Relaxed structures: Fe2CoSn

In Fe2CoSn, one Sn atom in 8 was replaced by In or Pb. All runs used one cell of 32 atoms, in which the atoms and the lattice relaxed.

Fe2CoSn (F-43m), spin-polarized, relaxed in r2SCAN+rVV10:
{"group": "F-43m", "cell": {"a": 5.95}, "sites": [["Co", "4b", 0, 0, 0.5], ["Fe", "4a", 0, 0, 0], ["Fe", "4d", 0.25, 0.25, 0.75], ["Sn", "4c", 0.25, 0.25, 0.25]]}

In substituting for Sn in Fe2CoSn (F-43m), 1 in 8, spin-polarized, relaxed in r2SCAN:
{"group": "F-43m", "cell": {"a": 11.956}, "sites": [["Co", "16e", 0.1253, 0.1253, 0.3747], ["Co", "16e", 0.1258, 0.1258, 0.8742], ["Fe", "4c", 0.25, 0.25, 0.25], ["Fe", "4d", 0.25, 0.25, 0.75], ["Fe", "16e", 0.1249, 0.1249, 0.1249], ["Fe", "16e", 0.125, 0.125, 0.625], ["Fe", "24f", 0, 0, 0.2495], ["In", "4a", 0, 0, 0], ["Sn", "4b", 0, 0, 0.5], ["Sn", "24g", 0.0004, 0.25, 0.25]]}

In substituting for Sn in Fe2CoSn (F-43m), 1 in 8, spin-polarized, relaxed in PBEsol:
{"group": "F-43m", "cell": {"a": 11.782}, "sites": [["Co", "16e", 0.1248, 0.1248, 0.3752], ["Co", "16e", 0.1258, 0.1258, 0.8742], ["Fe", "4c", 0.25, 0.25, 0.25], ["Fe", "4d", 0.25, 0.25, 0.75], ["Fe", "16e", 0.1249, 0.1249, 0.6249], ["Fe", "16e", 0.1256, 0.1256, 0.1256], ["Fe", "24f", 0, 0, 0.2489], ["In", "4a", 0, 0, 0], ["Sn", "4b", 0, 0, 0.5], ["Sn", "24g", 0.0001, 0.25, 0.25]]}

In substituting for Sn in Fe2CoSn (F-43m), 1 in 8, spin-polarized, relaxed in r2SCAN+rVV10:
{"group": "F-43m", "cell": {"a": 11.909}, "sites": [["Co", "16e", 0.1254, 0.1254, 0.3746], ["Co", "16e", 0.1257, 0.1257, 0.8743], ["Fe", "4c", 0.25, 0.25, 0.25], ["Fe", "4d", 0.25, 0.25, 0.75], ["Fe", "16e", 0.1249, 0.1249, 0.1249], ["Fe", "16e", 0.125, 0.125, 0.625], ["Fe", "24f", 0, 0, 0.2495], ["In", "4a", 0, 0, 0], ["Sn", "4b", 0, 0, 0.5], ["Sn", "24g", 0.0003, 0.25, 0.25]]}

Pb substituting for Sn in Fe2CoSn (F-43m), 1 in 8, spin-polarized, relaxed in r2SCAN:
{"group": "F-43m", "cell": {"a": 11.984}, "sites": [["Co", "16e", 0.1251, 0.1251, 0.3749], ["Co", "16e", 0.1269, 0.1269, 0.8731], ["Fe", "4c", 0.25, 0.25, 0.25], ["Fe", "4d", 0.25, 0.25, 0.75], ["Fe", "16e", 0.1251, 0.1251, 0.6251], ["Fe", "16e", 0.1259, 0.1259, 0.1259], ["Fe", "24f", 0, 0, 0.2517], ["Pb", "4a", 0, 0, 0], ["Sn", "4b", 0, 0, 0.5], ["Sn", "24g", 0.0006, 0.25, 0.25]]}

Pb substituting for Sn in Fe2CoSn (F-43m), 1 in 8, spin-polarized, relaxed in PBEsol:
{"group": "F-43m", "cell": {"a": 11.806}, "sites": [["Co", "16e", 0.1248, 0.1248, 0.3752], ["Co", "16e", 0.1268, 0.1268, 0.8732], ["Fe", "4c", 0.25, 0.25, 0.25], ["Fe", "4d", 0.25, 0.25, 0.75], ["Fe", "16e", 0.1248, 0.1248, 0.6248], ["Fe", "16e", 0.1265, 0.1265, 0.1265], ["Fe", "24f", 0, 0, 0.2514], ["Pb", "4a", 0, 0, 0], ["Sn", "4b", 0, 0, 0.5], ["Sn", "24g", 0.0001, 0.25, 0.25]]}

Pb substituting for Sn in Fe2CoSn (F-43m), 1 in 8, spin-polarized, relaxed in r2SCAN+rVV10:
{"group": "F-43m", "cell": {"a": 11.934}, "sites": [["Co", "16e", 0.1251, 0.1251, 0.3749], ["Co", "16e", 0.1268, 0.1268, 0.8732], ["Fe", "4c", 0.25, 0.25, 0.25], ["Fe", "4d", 0.25, 0.25, 0.75], ["Fe", "16e", 0.125, 0.125, 0.625], ["Fe", "16e", 0.1259, 0.1259, 0.1259], ["Fe", "24f", 0, 0, 0.2516], ["Pb", "4a", 0, 0, 0], ["Sn", "4b", 0, 0, 0.5], ["Sn", "24g", 0.0004, 0.25, 0.25]]}
